Relaxed structures: Ta2V3W

In Ta2V3W, every W atom was replaced by Nb or Mo. Each began in the structure of Ta2V3W, and the atoms and the lattice relaxed within its symmetry.

Ta2V3W (R-3m), relaxed in OFR2 (VASP):
{"group": "R-3m", "cell": {"a": 5.052, "c": 12.473}, "sites": [["Ta", "6c", 0, 0, 0.3755], ["V", "9d", 0, 0.5, 0.5], ["W", "3a", 0, 0, 0]]}

Ta2V3W (R-3m), relaxed in revTPSS (VASP):
{"group": "R-3m", "cell": {"a": 5.044, "c": 12.474}, "sites": [["Ta", "6c", 0, 0, 0.3754], ["V", "9d", 0, 0.5, 0.5], ["W", "3a", 0, 0, 0]]}

Ta2V3Nb (R-3m), relaxed in PBEsol (our DFT code):
{"group": "R-3m", "cell": {"a": 5.08, "c": 12.457}, "sites": [["Nb", "3a", 0, 0, 0], ["Ta", "6c", 0, 0, 0.3761], ["V", "9d", 0, 0.5, 0.5]]}

Ta2V3Nb (R-3m), relaxed in LDA (VASP):
{"group": "R-3m", "cell": {"a": 5.036, "c": 12.454}, "sites": [["Nb", "3a", 0, 0, 0], ["Ta", "6c", 0, 0, 0.3763], ["V", "9d", 0, 0.5, 0.5]]}

Ta2V3Nb (R-3m), relaxed in OFR2 (VASP):
{"group": "R-3m", "cell": {"a": 5.097, "c": 12.469}, "sites": [["Nb", "3a", 0, 0, 0], ["Ta", "6c", 0, 0, 0.3761], ["V", "9d", 0, 0.5, 0.5]]}

Ta2V3Nb (R-3m), relaxed in revTPSS (VASP):
{"group": "R-3m", "cell": {"a": 5.088, "c": 12.561}, "sites": [["Nb", "3a", 0, 0, 0], ["Ta", "6c", 0, 0, 0.3762], ["V", "9d", 0, 0.5, 0.5]]}

Ta2V3Nb (R-3m), relaxed in HSE12s (our DFT code):
{"group": "R-3m", "cell": {"a": 5.097, "c": 12.475}, "sites": [["Nb", "3a", 0, 0, 0], ["Ta", "6c", 0, 0, 0.3762], ["V", "9d", 0, 0.5, 0.5]]}

Ta2V3Mo (R-3m), relaxed in LDA (VASP):
{"group": "R-3m", "cell": {"a": 5.017, "c": 12.24}, "sites": [["Mo", "3a", 0, 0, 0], ["Ta", "6c", 0, 0, 0.3756], ["V", "9d", 0, 0.5, 0.5]]}

Ta2V3Mo (R-3m), relaxed in OFR2 (VASP):
{"group": "R-3m", "cell": {"a": 5.073, "c": 12.31}, "sites": [["Mo", "3a", 0, 0, 0], ["Ta", "6c", 0, 0, 0.3756], ["V", "9d", 0, 0.5, 0.5]]}

Ta2V3Mo (R-3m), relaxed in revTPSS (VASP):
{"group": "R-3m", "cell": {"a": 5.065, "c": 12.356}, "sites": [["Mo", "3a", 0, 0, 0], ["Ta", "6c", 0, 0, 0.3755], ["V", "9d", 0, 0.5, 0.5]]}

Ta2V3Mo (R-3m), relaxed in HSE12s (our DFT code):
{"group": "R-3m", "cell": {"a": 5.071, "c": 12.285}, "sites": [["Mo", "3a", 0, 0, 0], ["Ta", "6c", 0, 0, 0.3757], ["V", "9d", 0, 0.5, 0.5]]}
